Relaxed structures: Hf3ZrNb2N6

In Hf3ZrNb2N6, every Nb atom was replaced by Ti, V or Mo. Each began in the structure of Hf3ZrNb2N6, and the atoms and the lattice relaxed within its symmetry.

Hf3ZrNb2N6 (P-6m2), relaxed in rVV10 (VASP):
{"group": "P-6m2", "cell": {"a": 3.116, "c": 16.702}, "sites": [["Hf", "1c", "1/3", "2/3", 0], ["Hf", "2i", "2/3", "1/3", 0.165], ["N", "2g", 0, 0, 0.0825], ["N", "2g", 0, 0, 0.2507], ["N", "2g", 0, 0, 0.4123], ["Nb", "2h", "1/3", "2/3", 0.3324], ["Zr", "1f", "2/3", "1/3", 0.5]]}

Hf3ZrNb2N6 (P-6m2), relaxed in MS-PBEl (VASP):
{"group": "P-6m2", "cell": {"a": 3.081, "c": 16.478}, "sites": [["Hf", "1c", "1/3", "2/3", 0], ["Hf", "2i", "2/3", "1/3", 0.1647], ["N", "2g", 0, 0, 0.0824], ["N", "2g", 0, 0, 0.2503], ["N", "2g", 0, 0, 0.412], ["Nb", "2h", "1/3", "2/3", 0.3321], ["Zr", "1f", "2/3", "1/3", 0.5]]}

Hf3ZrTi2N6 (P-6m2), relaxed in PBEsol (our DFT code):
{"group": "P-6m2", "cell": {"a": 3.069, "c": 15.886}, "sites": [["Hf", "1c", "1/3", "2/3", 0], ["Hf", "2i", "2/3", "1/3", 0.1718], ["N", "2g", 0, 0, 0.0855], ["N", "2g", 0, 0, 0.2559], ["N", "2g", 0, 0, 0.4131], ["Ti", "2h", "1/3", "2/3", 0.3355], ["Zr", "1f", "2/3", "1/3", 0.5]]}

Hf3ZrTi2N6 (P-6m2), relaxed in rVV10 (VASP):
{"group": "P-6m2", "cell": {"a": 3.118, "c": 16.196}, "sites": [["Hf", "1c", "1/3", "2/3", 0], ["Hf", "2i", "2/3", "1/3", 0.1716], ["N", "2g", 0, 0, 0.0854], ["N", "2g", 0, 0, 0.2551], ["N", "2g", 0, 0, 0.4131], ["Ti", "2h", "1/3", "2/3", 0.3354], ["Zr", "1f", "2/3", "1/3", 0.5]]}

Hf3ZrTi2N6 (P-6m2), relaxed in MS-PBEl (VASP):
{"group": "P-6m2", "cell": {"a": 3.087, "c": 16.014}, "sites": [["Hf", "1c", "1/3", "2/3", 0], ["Hf", "2i", "2/3", "1/3", 0.1708], ["N", "2g", 0, 0, 0.085], ["N", "2g", 0, 0, 0.2543], ["N", "2g", 0, 0, 0.4131], ["Ti", "2h", "1/3", "2/3", 0.3349], ["Zr", "1f", "2/3", "1/3", 0.5]]}

Hf3ZrV2N6 (P-6m2), relaxed in PBEsol (our DFT code):
{"group": "P-6m2", "cell": {"a": 3.017, "c": 15.957}, "sites": [["Hf", "1c", "1/3", "2/3", 0], ["Hf", "2i", "2/3", "1/3", 0.1716], ["N", "2g", 0, 0, 0.0855], ["N", "2g", 0, 0, 0.2592], ["N", "2g", 0, 0, 0.4109], ["V", "2h", "1/3", "2/3", 0.336], ["Zr", "1f", "2/3", "1/3", 0.5]]}

Hf3ZrV2N6 (P-6m2), relaxed in rVV10 (VASP):
{"group": "P-6m2", "cell": {"a": 3.069, "c": 16.272}, "sites": [["Hf", "1c", "1/3", "2/3", 0], ["Hf", "2i", "2/3", "1/3", 0.1713], ["N", "2g", 0, 0, 0.0852], ["N", "2g", 0, 0, 0.258], ["N", "2g", 0, 0, 0.4109], ["V", "2h", "1/3", "2/3", 0.3357], ["Zr", "1f", "2/3", "1/3", 0.5]]}

Hf3ZrV2N6 (P-6m2), relaxed in MS-PBEl (VASP):
{"group": "P-6m2", "cell": {"a": 3.033, "c": 16.079}, "sites": [["Hf", "1c", "1/3", "2/3", 0], ["Hf", "2i", "2/3", "1/3", 0.1707], ["N", "2g", 0, 0, 0.085], ["N", "2g", 0, 0, 0.2575], ["N", "2g", 0, 0, 0.4108], ["V", "2h", "1/3", "2/3", 0.3355], ["Zr", "1f", "2/3", "1/3", 0.5]]}

Hf3ZrMo2N6 (P-6m2), relaxed in PBEsol (our DFT code):
{"group": "P-6m2", "cell": {"a": 3.035, "c": 16.392}, "sites": [["Hf", "1c", "1/3", "2/3", 0], ["Hf", "2i", "2/3", "1/3", 0.1662], ["Mo", "2h", "1/3", "2/3", 0.3342], ["N", "2g", 0, 0, 0.0832], ["N", "2g", 0, 0, 0.2536], ["N", "2g", 0, 0, 0.41], ["Zr", "1f", "2/3", "1/3", 0.5]]}

Hf3ZrMo2N6 (P-6m2), relaxed in rVV10 (VASP):
{"group": "P-6m2", "cell": {"a": 3.088, "c": 16.742}, "sites": [["Hf", "1c", "1/3", "2/3", 0], ["Hf", "2i", "2/3", "1/3", 0.1656], ["Mo", "2h", "1/3", "2/3", 0.3337], ["N", "2g", 0, 0, 0.0826], ["N", "2g", 0, 0, 0.2519], ["N", "2g", 0, 0, 0.4098], ["Zr", "1f", "2/3", "1/3", 0.5]]}

Hf3ZrMo2N6 (P-6m2), relaxed in MS-PBEl (VASP):
{"group": "P-6m2", "cell": {"a": 3.046, "c": 16.541}, "sites": [["Hf", "1c", "1/3", "2/3", 0], ["Hf", "2i", "2/3", "1/3", 0.165], ["Mo", "2h", "1/3", "2/3", 0.3329], ["N", "2g", 0, 0, 0.0825], ["N", "2g", 0, 0, 0.2523], ["N", "2g", 0, 0, 0.4091], ["Zr", "1f", "2/3", "1/3", 0.5]]}

Hf3ZrV2N6 (P-6m2), held on the lattice of Hf3ZrNb2N6, relaxed in r2SCAN (our DFT code):
{"group": "P-6m2", "cell": {"a": 3.084, "c": 16.516}, "sites": [["Hf", "1c", "1/3", "2/3", 0], ["Hf", "2i", "2/3", "1/3", 0.1706], ["N", "2g", 0, 0, 0.0846], ["N", "2g", 0, 0, 0.2572], ["N", "2g", 0, 0, 0.4108], ["V", "2h", "1/3", "2/3", 0.3355], ["Zr", "1f", "2/3", "1/3", 0.5]]}

Hf3ZrV2N6 (P-6m2), held on the lattice of Hf3ZrNb2N6, relaxed in PBEsol (our DFT code):
{"group": "P-6m2", "cell": {"a": 3.068, "c": 16.369}, "sites": [["Hf", "1c", "1/3", "2/3", 0], ["Hf", "2i", "2/3", "1/3", 0.171], ["N", "2g", 0, 0, 0.0851], ["N", "2g", 0, 0, 0.2584], ["N", "2g", 0, 0, 0.4109], ["V", "2h", "1/3", "2/3", 0.3358], ["Zr", "1f", "2/3", "1/3", 0.5]]}

Hf3ZrV2N6 (P-6m2), held on the lattice of Hf3ZrNb2N6, relaxed in rVV10 (VASP):
{"group": "P-6m2", "cell": {"a": 3.116, "c": 16.702}, "sites": [["Hf", "1c", "1/3", "2/3", 0], ["Hf", "2i", "2/3", "1/3", 0.1707], ["N", "2g", 0, 0, 0.0847], ["N", "2g", 0, 0, 0.257], ["N", "2g", 0, 0, 0.4109], ["V", "2h", "1/3", "2/3", 0.3354], ["Zr", "1f", "2/3", "1/3", 0.5]]}

Hf3ZrV2N6 (P-6m2), held on the lattice of Hf3ZrNb2N6, relaxed in MS-PBEl (VASP):
{"group": "P-6m2", "cell": {"a": 3.081, "c": 16.478}, "sites": [["Hf", "1c", "1/3", "2/3", 0], ["Hf", "2i", "2/3", "1/3", 0.17], ["N", "2g", 0, 0, 0.0845], ["N", "2g", 0, 0, 0.2562], ["N", "2g", 0, 0, 0.4106], ["V", "2h", "1/3", "2/3", 0.3347], ["Zr", "1f", "2/3", "1/3", 0.5]]}
